Relaxed structures: Sc4Pd2AuAg

One point defect at a time was put into Sc4Pd2AuAg: Pd vacancy; Sc-on-Ag antisite; Pd-on-Au antisite. The perfect cell has 32 atoms. Its lattice was held, and the atoms relaxed.

Sc4Pd2AuAg (R-3m), relaxed in r2SCAN (VASP):
{"group": "R-3m", "cell": {"a": 4.735, "c": 23.252}, "sites": [["Ag", "3a", 0, 0, 0], ["Au", "3b", 0, 0, 0.5], ["Pd", "6c", 0, 0, 0.2527], ["Sc", "6c", 0, 0, 0.126], ["Sc", "6c", 0, 0, 0.376]]}

Sc4Pd2AuAg (R-3m), relaxed in PBEsol (VASP):
{"group": "R-3m", "cell": {"a": 4.691, "c": 23.019}, "sites": [["Ag", "3a", 0, 0, 0], ["Au", "3b", 0, 0, 0.5], ["Pd", "6c", 0, 0, 0.2521], ["Sc", "6c", 0, 0, 0.1258], ["Sc", "6c", 0, 0, 0.3759]]}

A neutral Pd vacancy in Sc4Pd2AuAg (R-3m), 32-atom cell, relaxed in r2SCAN (VASP):
{"group": "R3m", "cell": {"a": 9.471, "c": 23.252}, "sites": [["Ag", "3a", 0, 0, 0.5006], ["Ag", "9b", 0.0029, 0.5015, 0.4995], ["Au", "3a", 0, 0, 0.0006], ["Au", "9b", 0.0003, 0.5002, 0.0001], ["Pd", "3a", 0, 0, 0.7512], ["Pd", "9b", 0.0006, 0.5003, 0.7528], ["Pd", "9b", 0.0018, 0.5009, 0.2471], ["Sc", "3a", 0, 0, 0.1246], ["Sc", "3a", 0, 0, 0.373], ["Sc", "3a", 0, 0, 0.6253], ["Sc", "3a", 0, 0, 0.8771], ["Sc", "9b", 0.0028, 0.5014, 0.1242], ["Sc", "9b", 0.0038, 0.5019, 0.8766], ["Sc", "9b", 0.1673, 0.3345, 0.9593], ["Sc", "9b", 0.1674, 0.3347, 0.7071]]}

A neutral Pd vacancy in Sc4Pd2AuAg (R-3m), 32-atom cell, relaxed in PBEsol (VASP):
{"group": "R3m", "cell": {"a": 9.382, "c": 23.019}, "sites": [["Ag", "3a", 0, 0, 0.0006], ["Ag", "9b", 0.0041, 0.5021, 0.9991], ["Au", "3a", 0, 0, 0.5007], ["Au", "9b", 0.1672, 0.3344, 0.8338], ["Pd", "3a", 0, 0, 0.2511], ["Pd", "9b", 0.0006, 0.5003, 0.2523], ["Pd", "9b", 0.0017, 0.5008, 0.7476], ["Sc", "3a", 0, 0, 0.1251], ["Sc", "3a", 0, 0, 0.3771], ["Sc", "3a", 0, 0, 0.6252], ["Sc", "3a", 0, 0, 0.8729], ["Sc", "9b", 0.0032, 0.5016, 0.6244], ["Sc", "9b", 0.0045, 0.5022, 0.3765], ["Sc", "9b", 0.1676, 0.3351, 0.2072], ["Sc", "9b", 0.1676, 0.3353, 0.459]]}

A neutral Sc-on-Ag antisite in Sc4Pd2AuAg (R-3m), 32-atom cell, relaxed in r2SCAN (VASP):
{"group": "R-3m", "cell": {"a": 9.471, "c": 23.252}, "sites": [["Ag", "9e", 0, 0.5, 0], ["Au", "3b", 0, 0, 0.5], ["Au", "9d", 0, 0.5, 0.5], ["Pd", "6c", 0, 0, 0.2533], ["Pd", "18h", 0.0188, 0.5094, 0.7426], ["Sc", "3a", 0, 0, 0], ["Sc", "6c", 0, 0, 0.1294], ["Sc", "6c", 0, 0, 0.3776], ["Sc", "18h", 0.0039, 0.502, 0.1267], ["Sc", "18h", 0.0097, 0.5048, 0.3776]]}

A neutral Sc-on-Ag antisite in Sc4Pd2AuAg (R-3m), 32-atom cell, relaxed in PBEsol (VASP):
{"group": "R-3m", "cell": {"a": 9.382, "c": 23.019}, "sites": [["Ag", "9e", 0, 0.5, 0], ["Au", "3b", 0, 0, 0.5], ["Au", "9d", 0, 0.5, 0.5], ["Pd", "6c", 0, 0, 0.2529], ["Pd", "18h", 0.0153, 0.5076, 0.7437], ["Sc", "3a", 0, 0, 0], ["Sc", "6c", 0, 0, 0.129], ["Sc", "6c", 0, 0, 0.3771], ["Sc", "18h", 0.0034, 0.5017, 0.1264], ["Sc", "18h", 0.0087, 0.5043, 0.3773]]}

A neutral Pd-on-Au antisite in Sc4Pd2AuAg (R-3m), 32-atom cell, relaxed in r2SCAN (VASP):
{"group": "R-3m", "cell": {"a": 9.471, "c": 23.252}, "sites": [["Ag", "3b", 0, 0, 0.5], ["Ag", "9d", 0, 0.5, 0.5], ["Au", "9e", 0, 0.5, 0], ["Pd", "3a", 0, 0, 0], ["Pd", "6c", 0, 0, 0.2472], ["Pd", "18h", 0.0022, 0.5011, 0.7519], ["Sc", "6c", 0, 0, 0.1229], ["Sc", "6c", 0, 0, 0.3735], ["Sc", "18h", 0.001, 0.5005, 0.8762], ["Sc", "18h", 0.003, 0.5015, 0.6263]]}

A neutral Pd-on-Au antisite in Sc4Pd2AuAg (R-3m), 32-atom cell, relaxed in PBEsol (VASP):
{"group": "R-3m", "cell": {"a": 9.382, "c": 23.019}, "sites": [["Ag", "3b", 0, 0, 0.5], ["Ag", "9d", 0, 0.5, 0.5], ["Au", "9e", 0, 0.5, 0], ["Pd", "3a", 0, 0, 0], ["Pd", "6c", 0, 0, 0.2479], ["Pd", "18h", 0.0017, 0.5008, 0.7515], ["Sc", "6c", 0, 0, 0.123], ["Sc", "6c", 0, 0, 0.3736], ["Sc", "18h", 0.0011, 0.5006, 0.876], ["Sc", "18h", 0.0033, 0.5017, 0.6262]]}
